Au3Pd5Sn8 (Pm)

This crystal was modelled from Au3Cu5Sn8 (Pm; itself made from SnCu by substitution) by replacing Cu by Pd.

We optimised the atoms and lattice with plane-wave PBEsol in VASP, keeping the symmetry. For comparison we relaxed it with the machine-learned potential MACE-MPA-0.

Computing times, on virtual CPUs of a shared Intel Xeon (Granite Rapids) server
Method | k-points | One run
PBEsol (VASP) | 5×8×3 | not given
r2SCAN+SOC (our DFT code) | 5×8×3 | 17 min on 8 CPUs
MACE-MPA-0 | n/a | under 1 s on 1 CPU
One run is the wall time to compute the 16-atom cell from scratch, at fixed geometry with those k-points, plus any analysis of its bands, orbitals and charges, which differs between methods.

The density of states is a broadened average over interpolated bands, and can be 20% or more from the value at the Fermi level itself.

The crystal is monoclinic (Pm). Its primitive cell in fractional coordinates:
a, b, c = 7.218, 4.076, 11.214 Å; α, β, γ = 90°, 89.92°, 90°
Pd 0.0011 0 0.9957
Pd 0.997 0 0.7508
Pd 0.4997 0.5 0.9965
Pd 0.4988 0.5 0.5043
Pd 0.5048 0.5 0.7531
Sn 0.1687 0.5 0.1133
Sn 0.8219 0.5 0.3782
Sn 0.1789 0.5 0.6361
Sn 0.8318 0.5 0.874
Sn 0.6712 0 0.1127
Sn 0.3367 0 0.3822
Sn 0.6615 0 0.63
Sn 0.3296 0 0.8731
Au 0.0015 0 0.248
Au 0.0003 0 0.5054
Au 0.4964 0.5 0.2464

Property | Method and value
Formation energy (eV/atom) | PBEsol gives −0.424, MACE-MPA-0 gives −0.389
Volume per atom (Å³) | PBEsol gives 20.62, MACE-MPA-0 gives 21.88
Bulk modulus (GPa) | MACE-MPA-0 gives 84
Density of states within 0.4 eV of E_F (states/eV per atom) | PBEsol gives 0.39

It has no band gap in PBEsol, and the states at the Fermi level are mainly Pd d and Sn p.

At 0 K, MACE-MPA-0 finds no imaginary vibration in a supercell of 32 atoms.